Crystal record: EuNd2S4 (I-42d)

The starting structure is Materials Project mp-37693.

VASP relaxed the atoms and the lattice in PBE+U, with PBE PAW potentials (S, Nd_3, Eu), a 520 eV cutoff, Gaussian smearing of 0.05 eV, U = 6 eV on Eu f and 4×4×4 k-points along the computed cell's own vectors. The spins are collinear and spin–orbit coupling is left out, so no moment has an orbital part. An atom's moment is the part within a sphere round it, so the atoms' moments needn't add up to the cell's. In a test, a search of spin orders like the one below ended with antiparallel spins for three in four known antiferromagnets, and with parallel ones for seven in eight ferromagnets.

Computing times, on virtual CPUs of a shared Intel Xeon server
Method | k-points | Work | Runs | Total CPU time
PBE+U (VASP) | 4×4×4 | 1 cell of 14 atoms, relaxed | 5 | 5.2 h
A total includes any relaxation, mostly from another method's geometry, and further runs for band edges, spin states, other properties or references, whose cells and meshes can differ.

The 4f electrons of Nd are frozen in the core, as in Nd³⁺, so no computed moment includes theirs. By Hund's rules the free ion has 3.27 μB, from spin and orbit together, and a crystal's field can lower that. The PBE+U formation energy is against the pure elements, each relaxed by the same method. It includes the fitted corrections of Wang et al. (2021) that the Materials Project uses: −0.503 eV for each S. In a test on known compounds, such values lay typically 0.05 eV per atom from measured enthalpies, and over 0.18 in one case of ten. It doesn't show whether the crystal is stable against other compounds.

The crystal is tetragonal, I-42d (No. 122), with a = 8.673 Å, c = 8.652 Å. These and the sites are of the conventional cell, and the computed one has 14 atoms.

Element | Site | Position | Spin moment in PBE+U, without the 4f electrons of Nd (μB)
S | 16e | 0.1737, 0.0756, 0.1929 | −0.02
Nd | 8d | 1/4, 0.3721, 0.3750 | 0.00
Eu | 4b | 0, 0, 1/2 | 6.71

Property | Method and value
Net spin moment of the 14-atom cell, without the 4f electrons of Nd | PBE+U gives 14.00 μB
Formation energy | PBE+U gives −2.373 eV/atom
Volume | PBE+U gives 23.24 Å³ per atom

In PBE+U the state given has parallel spins, and a gap at the computed k-points. Its spins started with sizes of 7 μB on Eu. The crystal was first relaxed from a start with parallel spins, and two other patterns of signs were then tried at that geometry. The first state is the one given. The nearest other had antiparallel spins that cancel, and lay within 1 meV per atom of Eu of it, above or below. So small a difference leaves the true order open. The relaxation kept the symmetry of the atoms and their starting spins. Any distortions of under 0.02 Å were then averaged out.